Relaxed structures from a DFT study of interstitial C in Bi2Te3 (R-3m)

They can include metastable forms and reference structures, such as a clean host or a free molecule. Learned potentials proposed many of the starting structures, and made any amorphous part.

A periodic cell (Bi20CTe30, charge +3, atomic moments summing to 0.6 μB), relaxed in HSE06:
51
Lattice="-10.9873 3.8061 0 -2.1975 6.3435 -10.4599 -2.1975 -8.8809 -10.4599" pbc="T T T"
Te -4.419 -2.52 -20.892
Bi -13.2 -0.035 -18.877
Bi -8.873 0.026 -18.846
Te -13.246 2.46 -17.151
Te -6.696 -1.376 -17.127
Te -11.032 -1.284 -17.112
Te -6.335 1.554 -14.381
Te -8.871 -2.47 -14.272
Te -13.221 -2.449 -14.272
Te -4.426 -2.429 -14.29
Te -11.012 1.324 -14.24
Te -13.105 5.074 -14.24
Te -8.772 5.135 -14.19
Bi -11.066 -3.808 -12.557
Bi -6.679 -3.699 -12.552
Bi -13.253 0.101 -12.594
Bi -13.124 7.488 -12.559
Bi -4.332 0.007 -12.486
Bi -10.964 3.817 -12.486
Bi -9.09 -0.114 -12.394
Bi -6.629 3.966 -12.363
Te -4.436 -5.062 -10.532
Te -8.822 -5.037 -10.472
Te -2.224 -1.284 -10.47
Te -11.058 -1.25 -10.531
Te -6.635 -1.227 -10.493
Te -11.002 6.354 -10.48
Te -6.599 6.39 -10.475
Te -8.779 2.543 -10.444
Te -4.391 2.539 -10.448
Bi -2.311 -6.682 -8.433
Bi -8.855 -2.542 -8.44
Bi -4.557 -2.35 -8.439
Bi -6.599 1.289 -8.408
Bi -2.205 1.303 -8.447
Bi -4.451 4.986 -8.392
Bi -8.768 5.114 -8.378
Bi -10.835 1.448 -8.349
Te -2.285 -3.784 -6.821
Te -6.667 -3.811 -6.711
Te -8.786 -0.018 -6.681
Te -4.437 0.001 -6.665
Te -6.635 3.763 -6.665
Te -2.243 3.754 -6.681
Te -10.971 3.852 -6.663
C -2.777 -3.468 -4.826
Te -2.251 -1.619 -4.021
Te -8.801 2.561 -3.808
Te -4.407 2.662 -3.78
Bi -6.61 1.338 -2.065
Bi -2.253 1.61 -1.946

A periodic cell (Bi20CTe30, charge +2), relaxed in HSE06:
51
Lattice="-10.9873 3.8061 0 -2.1975 6.3435 -10.4599 -2.1975 -8.8809 -10.4599" pbc="T T T"
Bi -13.19 0.028 -18.9
Bi -8.761 0.031 -18.838
Te -13.209 2.512 -17.152
Te -10.999 -1.256 -17.148
Te -6.593 -1.289 -17.126
Te -13.136 -2.47 -14.253
Te -8.785 -2.5 -14.26
Te -4.371 -2.488 -14.253
Te -10.964 1.287 -14.272
Te -6.603 1.259 -14.251
Te -13.171 5.118 -14.268
Te -8.786 5.083 -14.282
Bi -6.702 3.727 -12.606
Bi -11.06 3.829 -12.63
Bi -10.961 -3.79 -12.49
Bi -6.599 -3.766 -12.549
Bi -8.815 -0.041 -12.512
Bi -4.395 -0.012 -12.483
Bi -13.157 0.067 -12.544
Bi -13.026 7.603 -12.479
Te -2.214 -8.851 -10.483
Te -8.781 -5.104 -10.496
Te -4.402 -5.092 -10.496
Te -10.994 -1.336 -10.519
Te -6.592 -1.253 -10.469
Te -13.189 2.522 -10.497
Te -4.388 2.55 -10.452
Te -10.991 6.345 -10.504
Te -8.805 2.531 -10.395
Te -6.598 6.357 -10.382
Bi -2.218 1.306 -8.55
Bi -6.746 1.368 -8.608
Bi -4.409 -2.626 -8.451
Bi -8.587 5.246 -8.485
Bi -8.799 -2.561 -8.421
Bi -11.072 1.1 -8.413
Bi -4.342 5.086 -8.408
Bi -2.209 -6.324 -8.343
Te -6.619 -3.821 -6.67
Te -8.82 -0.053 -6.732
Te -6.612 3.81 -6.741
Te -2.196 3.751 -6.719
Te -2.276 -3.69 -6.612
Te -4.076 -0.255 -6.567
Te -11.42 3.484 -6.519
C -2.274 -1.318 -5.829
Te -8.725 2.533 -3.809
Te -4.339 2.611 -3.793
Te -2.201 -1.159 -3.679
Bi -6.543 1.336 -2.1
Bi -2.081 1.491 -1.984

A periodic cell (Bi20CTe30, charge +1, atomic moments summing to 0.5 μB), relaxed in HSE06:
51
Lattice="-10.9873 3.8061 0 -2.1975 6.3435 -10.4599 -2.1975 -8.8809 -10.4599" pbc="T T T"
Bi -13.126 0.013 -18.841
Bi -8.816 0.073 -18.794
Te -6.602 -1.411 -17.25
Te -13.2 2.528 -17.137
Te -10.974 -1.145 -17.01
Te -8.496 -2.633 -14.691
Te -6.687 0.728 -14.379
Te -4.294 -2.558 -14.222
Te -13.111 -2.463 -14.234
Te -13.163 5.12 -14.202
Te -8.756 5.14 -14.162
Te -10.96 1.38 -14.107
C -7.998 -0.812 -13.859
Bi -6.517 -3.869 -12.551
Bi -10.915 -3.785 -12.587
Bi -4.358 -0.098 -12.484
Bi -13.155 0.021 -12.466
Bi -11.008 3.895 -12.453
Bi -13.17 7.634 -12.485
Bi -6.593 4.026 -12.304
Bi -8.919 0.252 -12.121
Te -8.745 -5.063 -10.453
Te -4.411 -5.081 -10.484
Te -13.079 -5.024 -10.519
Te -4.363 2.487 -10.476
Te -6.567 6.323 -10.484
Te -10.962 -1.306 -10.429
Te -6.594 -1.247 -10.428
Te -13.158 2.53 -10.418
Te -10.964 6.39 -10.405
Te -8.79 2.801 -10.19
Bi -4.336 4.978 -8.464
Bi -2.192 -6.377 -8.377
Bi -8.781 -2.536 -8.379
Bi -4.385 -2.507 -8.392
Bi -6.599 1.242 -8.389
Bi -2.171 1.258 -8.378
Bi -10.973 1.302 -8.289
Bi -8.782 5.112 -8.252
Te -2.238 -3.867 -6.706
Te -4.397 -0.043 -6.662
Te -6.545 3.778 -6.658
Te -2.181 3.772 -6.682
Te -6.583 -3.832 -6.648
Te -8.789 -0.052 -6.642
Te -11.022 3.777 -6.571
Te -8.746 2.586 -3.802
Te -4.328 2.554 -3.773
Te -2.196 -1.241 -3.72
Bi -6.598 1.322 -2.041
Bi -2.111 1.316 -2.045

A periodic cell (Bi20CTe30), relaxed in HSE06:
51
Lattice="-10.9873 3.8061 0 -2.1975 6.3435 -10.4599 -2.1975 -8.8809 -10.4599" pbc="T T T"
Te -4.387 -2.506 -20.859
Bi -8.818 -0.022 -18.891
Bi -13.25 -0.114 -18.788
Te -6.59 -1.267 -17.177
Te -13.236 2.514 -17.195
Te -11.01 -1.309 -17.069
Te -8.768 -2.483 -14.324
Te -4.447 -2.473 -14.316
Te -11.02 1.367 -14.315
Te -13.198 5.155 -14.275
Te -13.188 -2.538 -14.245
Te -6.604 1.393 -14.245
Te -8.77 5.099 -14.199
Bi -10.97 -3.823 -12.597
Bi -8.836 0.016 -12.627
Bi -4.441 -0.001 -12.578
Bi -13.233 0.062 -12.612
Bi -11.007 3.839 -12.554
Bi -6.639 -3.799 -12.524
Bi -6.541 3.821 -12.48
Bi -13.126 7.53 -12.512
Te -11.021 -1.442 -10.714
Te -2.284 -1.323 -10.636
Te -8.806 -5.08 -10.471
Te -6.675 -1.198 -10.537
Te -8.808 2.621 -10.513
Te -4.429 -5.018 -10.443
Te -4.358 2.526 -10.445
Te -11.013 6.296 -10.407
Te -6.641 6.302 -10.36
Bi -10.953 1.153 -8.797
Bi -2.206 -6.555 -8.58
Bi -8.841 -2.562 -8.484
Bi -4.523 -2.481 -8.481
Bi -6.622 1.29 -8.468
Bi -4.388 4.972 -8.338
Bi -8.821 5.058 -8.256
Bi -2.129 0.759 -8.14
C -12.083 2.546 -7.363
Te -8.903 0.016 -6.83
Te -6.663 -3.813 -6.73
Te -2.128 -3.052 -6.662
Te -4.594 -0.047 -6.644
Te -6.606 3.731 -6.639
Te -2.246 3.781 -6.629
Te -11.039 3.929 -6.059
Te -8.732 2.405 -3.802
Te -4.401 2.565 -3.726
Te -2.128 -1.136 -3.649
Bi -6.636 1.211 -1.97
Bi -2.242 1.336 -1.975

A periodic cell (Bi20CTe30, charge -1, atomic moments summing to 0.6 μB), relaxed in HSE06:
51
Lattice="-10.9873 3.8061 0 -2.1975 6.3435 -10.4599 -2.1975 -8.8809 -10.4599" pbc="T T T"
Te -4.375 -2.54 -20.216
Bi -8.739 -0.027 -18.873
Bi -13.03 -0.082 -18.659
Te -10.823 -1.396 -17.052
Te -6.607 -1.285 -17.084
Te -13.153 2.487 -17.012
Te -13.139 -2.394 -14.382
Te -13.205 5.023 -14.326
Te -8.681 -2.494 -14.177
Te -4.385 -2.513 -14.183
Te -10.937 1.312 -14.206
Te -6.585 1.306 -14.214
Te -8.791 5.128 -14.233
Bi -11.253 -3.925 -12.574
Bi -13.244 7.893 -12.577
Bi -6.597 -3.839 -12.481
Bi -8.79 -0.056 -12.489
Bi -13.158 0.031 -12.482
Bi -4.352 0.04 -12.541
Bi -6.612 3.822 -12.535
Bi -11.043 3.874 -12.546
Te -2.201 -1.262 -10.461
Te -8.808 2.57 -10.47
Te -6.511 6.35 -10.469
Te -11.037 6.411 -10.451
Te -8.845 -5.124 -10.413
Te -4.304 -5.141 -10.418
Te -11.008 -1.318 -10.429
Te -6.592 -1.297 -10.413
Te -4.416 2.597 -10.43
Bi -6.632 1.242 -8.46
Bi -8.803 5.057 -8.497
Bi -8.789 -2.574 -8.387
Bi -4.386 -2.555 -8.401
Bi -11.01 1.252 -8.401
Bi -2.217 1.282 -8.417
Bi -2.162 -6.223 -8.216
Bi -4.525 4.955 -8.248
Te -6.589 -3.853 -6.68
Te -8.834 -0.059 -6.693
Te -4.456 -0.024 -6.713
Te -6.79 3.686 -6.659
Te -11.001 3.796 -6.723
Te -2.242 3.714 -6.592
Te -2.202 -3.669 -6.537
Te -2.243 -1.237 -3.949
Te -8.742 2.489 -3.854
Te -4.433 2.615 -3.794
Bi -1.963 1.17 -2.157
Bi -6.562 1.299 -2.029
C -11.008 3.817 -1.375

A periodic cell (Bi20CTe30, charge -2), relaxed in HSE06:
51
Lattice="-10.9873 3.8061 0 -2.1975 6.3435 -10.4599 -2.1975 -8.8809 -10.4599" pbc="T T T"
Te -4.367 -2.53 -20.185
Bi -8.754 -0.036 -18.85
Bi -13.047 -0.063 -18.681
Te -6.588 -1.264 -17.065
Te -10.808 -1.404 -17.038
Te -13.143 2.491 -17.016
Te -13.127 -2.415 -14.366
Te -13.207 5.006 -14.332
Te -8.663 -2.475 -14.154
Te -4.373 -2.525 -14.179
Te -10.932 1.3 -14.195
Te -6.584 1.314 -14.207
Te -8.79 5.127 -14.247
Bi -13.227 7.886 -12.561
Bi -11.299 -4.021 -12.549
Bi -6.613 -3.841 -12.502
Bi -8.789 -0.075 -12.479
Bi -13.161 0 -12.48
Bi -4.35 0.037 -12.54
Bi -6.612 3.824 -12.536
Bi -11.044 3.875 -12.547
Te -2.2 -1.26 -10.462
Te -8.813 2.582 -10.474
Te -11.05 6.425 -10.469
Te -6.518 6.356 -10.464
Te -8.824 -5.142 -10.399
Te -4.299 -5.13 -10.393
Te -10.998 -1.317 -10.42
Te -6.584 -1.296 -10.407
Te -4.42 2.611 -10.436
Bi -6.627 1.266 -8.465
Bi -8.796 5.064 -8.489
Bi -8.786 -2.574 -8.394
Bi -4.387 -2.554 -8.406
Bi -11.009 1.254 -8.409
Bi -2.214 1.299 -8.423
Bi -4.503 5.015 -8.263
Bi -2.181 -6.221 -8.219
Te -6.588 -3.85 -6.672
Te -8.83 -0.06 -6.702
Te -4.458 -0.004 -6.714
Te -6.794 3.704 -6.705
Te -11.013 3.813 -6.723
Te -2.252 3.723 -6.591
Te -2.2 -3.656 -6.543
Te -2.247 -1.248 -3.946
Te -8.757 2.447 -3.873
Te -4.488 2.66 -3.843
Bi -1.933 1.107 -2.115
Bi -6.542 1.318 -2.073
C -11.022 3.787 -1.375

A periodic cell (Bi20CTe30, charge +2, atomic moments summing to 1.2 μB), relaxed in HSE06:
51
Lattice="-10.9873 3.8061 0 -2.1975 6.3435 -10.4599 -2.1975 -8.8809 -10.4599" pbc="T T T"
Bi -13.2 -0.028 -18.878
Bi -8.847 0.04 -18.869
Te -13.247 2.479 -17.167
Te -11.024 -1.277 -17.143
Te -6.675 -1.346 -17.145
Te -6.331 1.59 -14.364
Te -13.221 -2.468 -14.27
Te -4.422 -2.438 -14.27
Te -8.836 -2.481 -14.247
Te -11.027 1.314 -14.227
Te -13.118 5.095 -14.234
Te -8.768 5.143 -14.19
Bi -11.059 -3.813 -12.56
Bi -13.273 0.072 -12.556
Bi -13.149 7.551 -12.552
Bi -6.633 -3.753 -12.527
Bi -4.331 0.024 -12.491
Bi -10.972 3.822 -12.484
Bi -9.066 -0.108 -12.402
Bi -6.62 3.987 -12.358
Te -11.038 -1.25 -10.55
Te -2.234 -8.847 -10.458
Te -4.413 -5.096 -10.499
Te -8.82 -5.03 -10.466
Te -2.222 -1.268 -10.471
Te -6.625 -1.231 -10.489
Te -11.01 6.362 -10.481
Te -8.802 2.54 -10.434
Te -4.392 2.552 -10.446
Te -6.607 6.411 -10.436
Bi -2.321 -6.63 -8.47
Bi -4.536 -2.472 -8.496
Bi -8.842 -2.544 -8.423
Bi -6.593 1.264 -8.409
Bi -2.231 1.287 -8.428
Bi -4.451 4.999 -8.389
Bi -8.775 5.109 -8.403
Bi -10.874 1.432 -8.346
Te -2.297 -3.83 -6.786
Te -6.675 -3.789 -6.693
Te -8.798 -0.006 -6.676
Te -4.44 -0.034 -6.7
Te -10.988 3.84 -6.656
Te -6.632 3.772 -6.677
Te -2.242 3.771 -6.68
C -2.842 -3.363 -4.828
Te -2.268 -1.495 -3.926
Te -8.792 2.559 -3.815
Te -4.394 2.626 -3.789
Bi -6.61 1.333 -2.058
Bi -2.219 1.42 -2.075

A periodic cell (Bi20CTe30, charge +4), relaxed in DD-RSH-CAM:
51
Lattice="-10.9873 3.8061 0 -2.1975 6.3435 -10.4599 -2.1975 -8.8809 -10.4599" pbc="T T T"
Te -4.395 -2.536 -20.877
Bi -13.129 -0.042 -18.848
Bi -8.761 0.026 -18.824
Te -13.222 2.45 -17.152
Te -10.956 -1.278 -17.088
Te -6.595 -1.337 -17.107
Te -8.775 -2.5 -14.312
Te -4.365 -2.464 -14.264
Te -13.108 -2.428 -14.285
Te -10.964 1.314 -14.304
Te -6.628 1.26 -14.256
Te -13.167 5.092 -14.326
Bi -8.844 -0.04 -12.586
Bi -6.752 3.695 -12.564
Bi -11.055 3.82 -12.634
Bi -10.943 -3.792 -12.535
Bi -6.598 -3.753 -12.549
Bi -4.419 -0.011 -12.49
Bi -13.161 0.089 -12.536
Bi -13.012 7.466 -12.537
Te -8.782 -5.09 -10.47
Te -4.411 -5.078 -10.504
Te -13.19 2.542 -10.493
Te -4.386 2.575 -10.463
Te -10.98 6.339 -10.498
Te -11.01 -1.3 -10.448
Te -6.585 -1.262 -10.444
Te -8.84 2.531 -10.386
Te -6.566 6.352 -10.404
Bi -2.204 -6.643 -8.552
Bi -6.777 1.364 -8.609
Bi -4.483 -2.551 -8.501
Bi -11.048 1.12 -8.475
Bi -2.207 1.351 -8.545
Bi -8.549 5.267 -8.497
Bi -8.814 -2.576 -8.395
Bi -4.374 5.02 -8.341
Te -6.61 -3.817 -6.665
Te -8.813 -0.03 -6.732
Te -2.191 3.734 -6.661
Te -6.646 3.775 -6.717
Te -4.068 -0.253 -6.543
Te -11.394 3.555 -6.535
Te -2.272 -3.402 -6.402
C -2.234 -1.285 -5.844
Te -6.581 -1.227 -3.802
Te -8.742 2.57 -3.788
Te -4.351 2.649 -3.832
Te -2.197 -1.253 -3.647
Bi -6.523 1.339 -2.062
Bi -2.124 1.564 -2.094

A periodic cell (Bi20CTe30, charge +3, atomic moments summing to 0.6 μB), relaxed in DD-RSH-CAM:
51
Lattice="-10.9873 3.8061 0 -2.1975 6.3435 -10.4599 -2.1975 -8.8809 -10.4599" pbc="T T T"
Te -4.423 -2.528 -20.898
Bi -13.202 -0.035 -18.87
Bi -8.871 0.029 -18.838
Te -6.693 -1.368 -17.117
Te -11.035 -1.287 -17.096
Te -13.253 2.464 -17.139
Te -6.358 1.552 -14.379
Te -13.219 -2.456 -14.283
Te -8.864 -2.461 -14.283
Te -4.424 -2.427 -14.301
Te -11.006 1.328 -14.261
Te -13.109 5.076 -14.255
Te -8.773 5.138 -14.206
Bi -11.061 -3.804 -12.555
Bi -6.67 -3.709 -12.558
Bi -13.247 0.094 -12.594
Bi -13.128 7.499 -12.561
Bi -4.34 0.012 -12.489
Bi -10.968 3.817 -12.496
Bi -9.077 -0.103 -12.401
Bi -6.625 3.968 -12.363
Te -4.435 -5.056 -10.526
Te -8.822 -5.037 -10.471
Te -11.064 -1.254 -10.521
Te -2.224 -1.288 -10.474
Te -6.641 -1.23 -10.497
Te -8.776 2.546 -10.451
Te -10.999 6.356 -10.484
Te -6.604 6.398 -10.466
Te -4.392 2.542 -10.447
Bi -2.309 -6.666 -8.444
Bi -8.861 -2.544 -8.434
Bi -4.548 -2.363 -8.447
Bi -6.599 1.287 -8.4
Bi -2.204 1.296 -8.441
Bi -10.84 1.437 -8.353
Bi -4.451 4.991 -8.379
Bi -8.778 5.111 -8.367
Te -2.28 -3.796 -6.836
Te -6.66 -3.805 -6.702
Te -8.788 -0.027 -6.667
Te -4.432 -0.007 -6.659
Te -2.242 3.75 -6.662
Te -10.983 3.843 -6.647
Te -6.637 3.759 -6.647
C -2.772 -3.464 -4.817
Te -2.247 -1.593 -4.022
Te -8.803 2.565 -3.825
Te -4.399 2.651 -3.799
Bi -6.611 1.34 -2.074
Bi -2.25 1.598 -1.945

A periodic cell (Bi20CTe30, charge +2), relaxed in DD-RSH-CAM:
51
Lattice="-10.9873 3.8061 0 -2.1975 6.3435 -10.4599 -2.1975 -8.8809 -10.4599" pbc="T T T"
Bi -13.183 -0.006 -18.869
Bi -8.781 0.022 -18.819
Te -11.011 -1.298 -17.113
Te -6.603 -1.312 -17.098
Te -13.211 2.49 -17.132
Te -13.151 -2.458 -14.258
Te -8.785 -2.49 -14.285
Te -4.365 -2.473 -14.275
Te -10.966 1.304 -14.29
Te -6.603 1.286 -14.281
Te -13.148 5.132 -14.284
Bi -6.607 -3.764 -12.555
Bi -6.671 3.745 -12.599
Bi -11.022 3.819 -12.608
Bi -10.965 -3.783 -12.514
Bi -8.807 -0.021 -12.531
Bi -4.404 0.002 -12.511
Bi -13.159 0.065 -12.542
Bi -13.056 7.568 -12.5
Te -8.785 -5.091 -10.48
Te -4.423 -5.095 -10.487
Te -11.002 -1.309 -10.499
Te -6.595 -1.25 -10.477
Te -13.191 2.533 -10.496
Te -4.382 2.571 -10.471
Te -10.984 6.351 -10.482
Te -2.215 -8.814 -10.427
Te -8.752 2.515 -10.413
Te -6.625 6.357 -10.372
Bi -4.414 -2.585 -8.451
Bi -6.668 1.314 -8.525
Bi -2.215 1.3 -8.514
Bi -8.627 5.191 -8.471
Bi -2.211 -6.425 -8.388
Bi -8.798 -2.568 -8.416
Bi -11.029 1.131 -8.447
Bi -4.375 5.06 -8.385
Te -6.622 -3.815 -6.651
Te -8.807 -0.046 -6.716
Te -2.212 3.745 -6.684
Te -6.62 3.788 -6.702
Te -2.255 -3.675 -6.627
Te -4.165 -0.205 -6.61
Te -11.356 3.536 -6.558
C -2.26 -1.376 -5.912
Te -6.588 -1.237 -3.831
Te -8.739 2.566 -3.809
Te -4.351 2.613 -3.803
Te -2.157 -1.157 -3.711
Bi -6.564 1.322 -2.094
Bi -2.121 1.493 -1.987

A periodic cell (Bi20CTe30, charge +1, atomic moments summing to 0.6 μB), relaxed in DD-RSH-CAM:
51
Lattice="-10.9873 3.8061 0 -2.1975 6.3435 -10.4599 -2.1975 -8.8809 -10.4599" pbc="T T T"
Bi -13.129 0.014 -18.836
Bi -8.816 0.073 -18.79
Te -6.601 -1.417 -17.237
Te -13.2 2.525 -17.118
Te -8.78 2.512 -17.086
Te -10.976 -1.152 -16.991
Te -8.495 -2.623 -14.707
Te -6.687 0.741 -14.392
Te -13.11 -2.459 -14.255
Te -4.292 -2.555 -14.239
Te -13.162 5.123 -14.223
Te -8.752 5.141 -14.179
Te -10.953 1.379 -14.128
C -7.998 -0.806 -13.859
Bi -6.521 -3.867 -12.557
Bi -10.913 -3.782 -12.593
Bi -4.358 -0.094 -12.49
Bi -13.151 0.02 -12.471
Bi -11.007 3.894 -12.459
Bi -13.169 7.635 -12.491
Bi -6.592 4.015 -12.311
Bi -8.916 0.258 -12.121
Te -8.747 -5.062 -10.452
Te -4.41 -5.08 -10.485
Te -13.079 -5.024 -10.518
Te -4.362 2.486 -10.477
Te -6.568 6.325 -10.487
Te -10.964 -1.309 -10.427
Te -6.594 -1.247 -10.428
Te -13.157 2.53 -10.418
Te -10.964 6.39 -10.406
Te -8.792 2.797 -10.189
Bi -4.337 4.975 -8.464
Bi -2.191 -6.375 -8.373
Bi -8.78 -2.538 -8.374
Bi -4.386 -2.507 -8.386
Bi -6.6 1.242 -8.384
Bi -2.174 1.257 -8.373
Bi -10.974 1.299 -8.284
Bi -8.783 5.114 -8.247
Te -2.24 -3.868 -6.685
Te -2.185 3.768 -6.662
Te -8.789 -0.058 -6.622
Te -4.4 -0.046 -6.639
Te -11.026 3.773 -6.552
Te -6.548 3.774 -6.638
Te -8.748 2.59 -3.825
Te -4.322 2.555 -3.792
Te -2.198 -1.244 -3.74
Bi -2.11 1.313 -2.05
Bi -6.598 1.324 -2.047

A periodic cell (Bi20CTe30), relaxed in DD-RSH-CAM:
51
Lattice="-10.9873 3.8061 0 -2.1975 6.3435 -10.4599 -2.1975 -8.8809 -10.4599" pbc="T T T"
Te -4.39 -2.505 -20.857
Bi -8.818 -0.022 -18.883
Bi -13.251 -0.111 -18.784
Te -6.587 -1.269 -17.157
Te -13.241 2.512 -17.173
Te -11.013 -1.314 -17.051
Te -13.188 -2.528 -14.263
Te -8.769 -2.481 -14.342
Te -4.443 -2.472 -14.336
Te -11.018 1.37 -14.336
Te -6.598 1.396 -14.266
Te -13.199 5.157 -14.297
Te -8.772 5.1 -14.219
Bi -10.973 -3.825 -12.601
Bi -8.834 0.019 -12.632
Bi -4.44 -0.001 -12.583
Bi -13.23 0.065 -12.613
Bi -11.01 3.839 -12.559
Bi -6.638 -3.798 -12.53
Bi -6.544 3.82 -12.484
Bi -13.123 7.532 -12.516
Te -11.02 -1.442 -10.715
Te -2.282 -1.318 -10.633
Te -8.808 -5.083 -10.47
Te -6.677 -1.199 -10.537
Te -8.807 2.622 -10.515
Te -4.429 -5.016 -10.442
Te -4.354 2.524 -10.445
Te -11.015 6.297 -10.407
Te -6.639 6.301 -10.358
Bi -10.954 1.147 -8.795
Bi -2.206 -6.54 -8.57
Bi -8.844 -2.563 -8.477
Bi -4.523 -2.482 -8.477
Bi -6.624 1.29 -8.464
Bi -4.389 4.974 -8.335
Bi -8.823 5.053 -8.253
Bi -2.131 0.766 -8.133
C -12.086 2.544 -7.364
Te -8.906 0.014 -6.809
Te -6.663 -3.813 -6.711
Te -2.128 -3.065 -6.653
Te -4.597 -0.047 -6.626
Te -6.604 3.728 -6.619
Te -2.248 3.771 -6.613
Te -11.04 3.92 -6.046
Te -8.727 2.407 -3.823
Te -2.128 -1.133 -3.661
Te -4.399 2.567 -3.746
Bi -6.632 1.209 -1.973
Bi -2.24 1.339 -1.976

A periodic cell (Bi20CTe30, charge -1, atomic moments summing to 0.8 μB), relaxed in DD-RSH-CAM:
51
Lattice="-10.9873 3.8061 0 -2.1975 6.3435 -10.4599 -2.1975 -8.8809 -10.4599" pbc="T T T"
Te -4.375 -2.54 -20.221
Bi -8.741 -0.027 -18.87
Bi -13.035 -0.078 -18.655
Te -6.611 -1.285 -17.064
Te -10.826 -1.395 -17.034
Te -13.151 2.487 -16.983
Te -13.136 -2.398 -14.396
Te -13.204 5.031 -14.345
Te -8.685 -2.496 -14.19
Te -4.384 -2.509 -14.203
Te -10.939 1.312 -14.229
Te -6.584 1.309 -14.235
Bi -11.246 -3.927 -12.574
Bi -11.041 3.873 -12.552
Bi -13.244 7.884 -12.58
Bi -6.593 -3.84 -12.484
Bi -8.791 -0.053 -12.493
Bi -13.159 0.029 -12.487
Bi -4.353 0.042 -12.545
Bi -6.609 3.824 -12.541
Te -2.201 -1.262 -10.462
Te -8.808 2.571 -10.47
Te -6.514 6.349 -10.47
Te -11.038 6.413 -10.452
Te -8.842 -5.122 -10.413
Te -4.305 -5.142 -10.416
Te -11.009 -1.318 -10.43
Te -6.592 -1.297 -10.414
Te -4.415 2.597 -10.428
Bi -6.633 1.242 -8.455
Bi -8.805 5.061 -8.494
Bi -8.791 -2.575 -8.381
Bi -4.385 -2.556 -8.395
Bi -11.012 1.252 -8.396
Bi -2.217 1.282 -8.412
Bi -2.162 -6.228 -8.211
Bi -4.521 4.961 -8.248
Te -6.591 -3.856 -6.661
Te -8.834 -0.062 -6.675
Te -4.456 -0.026 -6.693
Te -10.999 3.795 -6.703
Te -6.789 3.689 -6.65
Te -2.246 3.713 -6.571
Te -2.204 -3.677 -6.518
Te -2.237 -1.231 -3.965
Te -8.745 2.487 -3.87
Te -6.592 -1.212 -3.796
Te -4.428 2.613 -3.814
Bi -1.967 1.172 -2.157
Bi -6.562 1.298 -2.033
C -11.008 3.815 -1.384

A periodic cell (Bi20CTe30, charge -2), relaxed in DD-RSH-CAM:
51
Lattice="-10.9873 3.8061 0 -2.1975 6.3435 -10.4599 -2.1975 -8.8809 -10.4599" pbc="T T T"
Te -4.366 -2.528 -20.189
Bi -8.755 -0.037 -18.846
Bi -13.05 -0.062 -18.677
Te -8.786 2.49 -17.114
Te -10.812 -1.403 -17.021
Te -6.59 -1.266 -17.044
Te -13.142 2.489 -16.991
Te -13.125 -2.42 -14.379
Te -13.207 5.016 -14.348
Te -8.671 -2.479 -14.165
Te -4.371 -2.519 -14.2
Te -10.933 1.301 -14.218
Te -6.585 1.318 -14.227
Bi -11.291 -4.024 -12.552
Bi -11.042 3.875 -12.553
Bi -13.228 7.88 -12.564
Bi -6.608 -3.84 -12.504
Bi -8.79 -0.072 -12.482
Bi -13.161 -0.001 -12.484
Bi -4.351 0.038 -12.543
Bi -6.609 3.826 -12.541
Te -2.2 -1.259 -10.463
Te -8.814 2.583 -10.475
Te -11.049 6.426 -10.471
Te -6.521 6.356 -10.465
Te -8.821 -5.14 -10.4
Te -4.302 -5.131 -10.393
Te -11 -1.319 -10.42
Te -6.584 -1.296 -10.407
Te -4.419 2.612 -10.436
Bi -6.628 1.266 -8.462
Bi -8.799 5.067 -8.486
Bi -8.788 -2.574 -8.389
Bi -4.386 -2.555 -8.402
Bi -11.009 1.254 -8.405
Bi -2.215 1.298 -8.419
Bi -4.5 5.019 -8.263
Bi -2.181 -6.224 -8.213
Te -8.829 -0.063 -6.682
Te -4.458 -0.006 -6.696
Te -6.79 3.706 -6.696
Te -11.015 3.811 -6.704
Te -2.255 3.722 -6.57
Te -2.202 -3.663 -6.524
Te -2.241 -1.24 -3.963
Te -8.759 2.44 -3.897
Te -4.476 2.655 -3.856
Te -6.591 -1.213 -3.807
Bi -1.94 1.111 -2.114
Bi -6.544 1.317 -2.076
C -11.024 3.788 -1.381

A periodic cell (Bi20CTe30, charge +2, atomic moments summing to 1.2 μB), relaxed in DD-RSH-CAM:
51
Lattice="-10.9873 3.8061 0 -2.1975 6.3435 -10.4599 -2.1975 -8.8809 -10.4599" pbc="T T T"
Bi -13.2 -0.027 -18.873
Bi -8.848 0.04 -18.857
Te -11.03 -1.281 -17.119
Te -6.674 -1.335 -17.125
Te -13.254 2.48 -17.145
Te -6.358 1.581 -14.356
Te -13.213 -2.468 -14.289
Te -8.832 -2.462 -14.271
Te -4.421 -2.437 -14.286
Te -11.016 1.323 -14.256
Te -13.124 5.093 -14.251
Te -8.763 5.145 -14.207
Bi -11.049 -3.807 -12.561
Bi -13.256 0.072 -12.564
Bi -6.636 -3.75 -12.543
Bi -4.343 0.024 -12.491
Bi -10.974 3.827 -12.496
Bi -13.15 7.554 -12.549
Bi -9.049 -0.09 -12.413
Bi -6.613 3.986 -12.354
Te -2.233 -8.859 -10.47
Te -4.415 -5.096 -10.511
Te -8.822 -5.029 -10.466
Te -11.047 -1.267 -10.538
Te -2.216 -1.276 -10.472
Te -6.642 -1.232 -10.496
Te -11.001 6.361 -10.483
Te -8.797 2.538 -10.439
Te -4.391 2.55 -10.442
Te -6.61 6.423 -10.43
Bi -2.308 -6.616 -8.482
Bi -4.535 -2.469 -8.502
Bi -8.848 -2.546 -8.415
Bi -6.597 1.262 -8.397
Bi -2.222 1.283 -8.421
Bi -4.453 5.013 -8.382
Bi -8.785 5.104 -8.393
Bi -10.885 1.412 -8.344
Te -2.302 -3.843 -6.809
Te -6.663 -3.79 -6.674
Te -8.802 -0.016 -6.652
Te -4.429 -0.039 -6.686
Te -6.635 3.767 -6.655
Te -2.242 3.765 -6.664
Te -10.996 3.824 -6.638
C -2.846 -3.361 -4.823
Te -2.26 -1.477 -3.919
Te -8.793 2.564 -3.831
Te -4.394 2.625 -3.811
Bi -6.612 1.335 -2.064
Bi -2.218 1.422 -2.074
